Cs4Ba5Na3 (Amm2)

This crystal was derived from CsK2 (P63/mmc) by replacing K by Ba, then replacing 37.5% of the Ba by Na in an ordered pattern.

Method
Structure relaxed by LDA in the program GPAW. Relaxed separately: the machine-learned potential MACE-MPA-0.

Computing times, on virtual CPUs of a shared server
Method | k-points | One run
LDA (GPAW) | 5×5×3 | 2.8 min on 6 CPUs
MS2 (VASP) | 5×5×3 | not given
MACE-MPA-0 | n/a | under 1 s on 1 CPU
One run is the wall time to compute the 12-atom cell from scratch, at fixed geometry with those k-points, plus any analysis of its bands, orbitals and charges, which differs between methods.

The density of states is a broadened average over interpolated bands, and can be 20% or more from the value at the Fermi level itself.

Structure
The crystal is orthorhombic (Amm2). Its primitive cell in POSCAR format:
Cs4Ba5Na3
1.0
3.8672 -6.9273 0
4.0656 7.0418 0
0 0 13.0346
Na Ba Cs
3 5 4
Direct
0.1411 0.3348 0.75
0.3247 0.1624 0.25
0.1411 0.8064 0.75
0.8214 0.162 0.25
0.6388 0.8194 0.75
0.0368 0.0184 0.992
0.0368 0.0184 0.508
0.8214 0.6594 0.25
0.3344 0.6672 0.4388
0.6845 0.3422 0.9309
0.6845 0.3422 0.5691
0.3344 0.6672 0.0612

Properties
Property | LDA | MACE-MPA-0
Formation energy (eV/atom) | 0.133 | 0.132
Volume per atom (Å³) | 60.17 | 74.71
Bulk modulus (GPa) | n/a | 5
Density of states within 0.4 eV of E_F (states/eV per atom) | 1.26 | n/a

It has no band gap in LDA.

Stability
At 0 K, MACE-MPA-0 finds no imaginary vibration in a supercell of 48 atoms. In LDA it is unstable against its elements.